Relaxed structures: YZrN2

Films of YZrN2 were cut with (10-10) or (11-20) faces. Each has the bulk's composition, and bare surfaces. Indices refer to the conventional cell of the ordered crystal (R-3m). On the cubic axes of the simpler crystal in which Y and Zr aren't told apart, (10-10) is of the type {211} and (11-20) is of the type {110}. The in-plane lattice was held at the bulk's, and all atoms relaxed.

YZrN2 (R-3m), relaxed in PBEsol:
{"group": "R-3m", "cell": {"a": 3.298, "c": 16.364}, "sites": [["N", "6c", 0, 0, 0.2437], ["Y", "3a", 0, 0, 0], ["Zr", "3b", 0, 0, 0.5]]}

The (10-10) surface of YZrN2 (R-3m), 9.5 Å film, relaxed in r2SCAN:
40
Lattice="3.3245 0 0 0 16.484 0 0 0 21.569" pbc="T T F"
Y 1.662 5.575 6.486
Zr 1.662 13.787 6.725
N 1.662 1.667 6.784
N 1.662 9.548 6.762
Y 0 10.84 7.133
Zr 0 2.682 7.358
N 0 6.829 7.472
N 0 14.924 7.469
Y 1.662 0.062 8.291
Zr 1.662 8.271 8.261
N 1.662 12.513 8.334
N 1.662 4.145 8.425
Y 0 5.494 9.344
N 0 9.489 9.34
N 0 1.5 9.376
Zr 0 13.769 9.421
Y 1.662 10.967 10.249
Zr 1.662 2.775 10.293
N 1.662 15.052 10.321
N 1.662 6.984 10.36
N 0 4.006 11.21
N 0 12.421 11.248
Y 0 0.022 11.32
Zr 0 8.214 11.276
Zr 1.662 13.704 12.148
N 1.662 1.5 12.229
Y 1.662 5.496 12.225
N 1.662 9.489 12.193
N 0 6.844 13.144
N 0 14.96 13.236
Zr 0 2.718 13.308
Y 0 10.928 13.278
N 1.662 4.16 14.097
N 1.662 12.549 14.1
Zr 1.662 8.308 14.211
Y 1.662 0.15 14.436
N 0 1.442 14.807
N 0 9.322 14.785
Zr 0 13.686 14.844
Y 0 5.414 15.083

The (10-10) surface of YZrN2 (R-3m), 9.5 Å film, relaxed in PBEsol:
40
Lattice="3.2982 0 0 0 16.3637 0 0 0 21.569" pbc="T T F"
Y 1.649 5.528 6.534
N 1.649 1.637 6.811
N 1.649 9.465 6.785
Zr 1.649 13.68 6.759
Y 0 10.741 7.221
Zr 0 2.644 7.428
N 0 6.766 7.483
N 0 14.801 7.471
Y 1.649 0.038 8.319
Zr 1.649 8.191 8.296
N 1.649 4.115 8.419
N 1.649 12.409 8.356
N 0 9.428 9.346
N 0 1.487 9.37
Y 0 5.451 9.365
Zr 0 13.652 9.434
Zr 1.649 2.748 10.311
Y 1.649 10.889 10.269
N 1.649 14.946 10.314
N 1.649 6.935 10.352
N 0 3.974 11.217
Y 0 0.02 11.3
Zr 0 8.161 11.258
N 0 12.327 11.255
Zr 1.649 13.62 12.135
N 1.649 1.481 12.223
Y 1.649 5.458 12.204
N 1.649 9.422 12.199
N 0 6.794 13.15
N 0 14.863 13.213
Zr 0 2.718 13.274
Y 0 10.871 13.25
N 1.649 4.143 14.086
Zr 1.649 8.265 14.141
N 1.649 12.472 14.098
Y 1.649 0.169 14.348
N 0 1.444 14.784
N 0 9.272 14.758
Zr 0 13.593 14.81
Y 0 5.381 15.035

The (11-20) surface of YZrN2 (R-3m), 13.2 Å film, relaxed in r2SCAN:
32
Lattice="5.8203 -0.0011 0 -1.8979 5.4365 0 0 0 24.5437" pbc="T T F"
Y -0.949 2.718 6.397
N 1.134 1.34 6.587
N 2.789 4.095 6.587
Zr 2.91 -0.001 6.677
N 3.82 1.357 8.041
Zr 1.961 2.718 8
N 0.102 4.078 8.041
Y 0 0 8.057
Y -0.949 2.718 9.748
Zr 2.91 -0.001 9.806
N 1.086 1.391 9.804
N 2.837 4.045 9.804
Y 0 0 11.442
Zr 1.961 2.718 11.426
N 3.792 1.326 11.456
N 0.131 4.11 11.456
Zr 2.91 -0.001 13.118
N 1.08 1.392 13.088
Y -0.949 2.718 13.102
N 2.843 4.044 13.088
N 3.786 1.327 14.74
Zr 1.961 2.718 14.738
N 0.137 4.109 14.74
Y 0 0 14.796
Zr 2.91 -0.001 16.544
N 1.051 1.36 16.503
Y -0.949 2.718 16.486
N 2.871 4.075 16.503
Zr 1.961 2.718 17.866
N 3.738 1.377 17.957
N 0.185 4.059 17.957
Y 0 0 18.147

The (11-20) surface of YZrN2 (R-3m), 13.2 Å film, relaxed in PBEsol:
32
Lattice="5.7774 0 0 -1.8829 5.3935 0 0 0 24.5437" pbc="T T F"
Y -0.941 2.697 6.472
N 1.126 1.328 6.616
N 2.769 4.066 6.616
Zr 2.889 0 6.723
Y 0 0 8.098
N 3.794 1.347 8.08
Zr 1.947 2.697 8.051
N 0.101 4.047 8.08
Zr 2.889 0 9.822
N 1.077 1.381 9.819
Y -0.941 2.697 9.774
N 2.817 4.012 9.819
Y 0 0 11.447
Zr 1.947 2.697 11.436
N 3.765 1.316 11.465
N 0.129 4.077 11.465
Zr 2.889 0 13.107
N 1.071 1.381 13.079
Y -0.941 2.697 13.096
N 2.824 4.013 13.079
N 3.759 1.316 14.725
Zr 1.947 2.697 14.722
N 0.136 4.078 14.725
Y 0 0 14.77
Y -0.941 2.697 16.446
Zr 2.889 0 16.493
N 1.042 1.35 16.464
N 2.852 4.043 16.464
Zr 1.947 2.697 17.821
N 3.71 1.369 17.927
N 0.184 4.025 17.927
Y 0 0 18.072
